Relaxed structures: CoNi2Si6

In CoNi2Si6, one Si atom in 24 (next to 3 Co, 1 Ni and 6 Si) was replaced by Al, Ge or As. All runs used one cell of 36 atoms, in which the atoms and the lattice relaxed.

Al substituting for Si (next to 3 Co, 1 Ni and 6 Si) in CoNi2Si6 (P-3m1), 1 in 24, relaxed in PBEsol (VASP):
{"group": "P3m1", "cell": {"a": 7.581, "c": 9.262}, "sites": [["Al", "1a", 0, 0, 0.4195], ["Co", "1b", "1/3", "2/3", 0.499], ["Co", "3d", 0.3408, 0.1704, 0.5023], ["Ni", "1a", 0, 0, 0.1581], ["Ni", "1c", "2/3", "1/3", 0.8384], ["Ni", "3d", 0.0006, 0.5003, 0.1661], ["Ni", "3d", 0.1674, 0.3348, 0.8331], ["Si", "1a", 0, 0, 0.9111], ["Si", "1b", "1/3", "2/3", 0.2552], ["Si", "1b", "1/3", "2/3", 0.7429], ["Si", "1c", "2/3", "1/3", 0.0877], ["Si", "1c", "2/3", "1/3", 0.5823], ["Si", "3d", 0.0009, 0.5004, 0.9158], ["Si", "3d", 0.1665, 0.333, 0.5773], ["Si", "3d", 0.167, 0.334, 0.0841], ["Si", "3d", 0.3327, 0.1664, 0.2558], ["Si", "3d", 0.3343, 0.1672, 0.7456], ["Si", "3d", 0.5001, 0.0002, 0.4218]]}

Ge substituting for Si (next to 3 Co, 1 Ni and 6 Si) in CoNi2Si6 (P-3m1), 1 in 24, relaxed in PBEsol (VASP):
{"group": "P3m1", "cell": {"a": 7.552, "c": 9.344}, "sites": [["Co", "1b", "1/3", "2/3", 0.4992], ["Co", "3d", 0.3374, 0.1687, 0.5014], ["Ge", "1a", 0, 0, 0.4183], ["Ni", "1a", 0, 0, 0.1612], ["Ni", "1c", "2/3", "1/3", 0.835], ["Ni", "3d", 0.0005, 0.5003, 0.1659], ["Ni", "3d", 0.167, 0.334, 0.8342], ["Si", "1a", 0, 0, 0.915], ["Si", "1b", "1/3", "2/3", 0.2565], ["Si", "1b", "1/3", "2/3", 0.7431], ["Si", "1c", "2/3", "1/3", 0.0831], ["Si", "1c", "2/3", "1/3", 0.5812], ["Si", "3d", 0.0001, 0.5001, 0.9171], ["Si", "3d", 0.1669, 0.3338, 0.0828], ["Si", "3d", 0.1681, 0.3361, 0.5816], ["Si", "3d", 0.3337, 0.1668, 0.7439], ["Si", "3d", 0.3364, 0.1682, 0.2555], ["Si", "3d", 0.5, 0, 0.4201]]}

As substituting for Si (next to 3 Co, 1 Ni and 6 Si) in CoNi2Si6 (P-3m1), 1 in 24, relaxed in PBEsol (VASP):
{"group": "P3m1", "cell": {"a": 7.566, "c": 9.355}, "sites": [["As", "1a", 0, 0, 0.419], ["Co", "1b", "1/3", "2/3", 0.4994], ["Co", "3d", 0.3362, 0.1681, 0.5009], ["Ni", "1a", 0, 0, 0.1624], ["Ni", "1c", "2/3", "1/3", 0.8332], ["Ni", "3d", 0.0013, 0.5006, 0.1653], ["Ni", "3d", 0.1666, 0.3332, 0.8351], ["Si", "1a", 0, 0, 0.9162], ["Si", "1b", "1/3", "2/3", 0.2562], ["Si", "1b", "1/3", "2/3", 0.7449], ["Si", "1c", "2/3", "1/3", 0.0816], ["Si", "1c", "2/3", "1/3", 0.5797], ["Si", "3d", 0.0003, 0.5002, 0.4199], ["Si", "3d", 0.1666, 0.3332, 0.0835], ["Si", "3d", 0.1695, 0.339, 0.5838], ["Si", "3d", 0.3331, 0.1666, 0.7442], ["Si", "3d", 0.3402, 0.1701, 0.2533], ["Si", "3d", 0.5001, 0.0002, 0.9167]]}
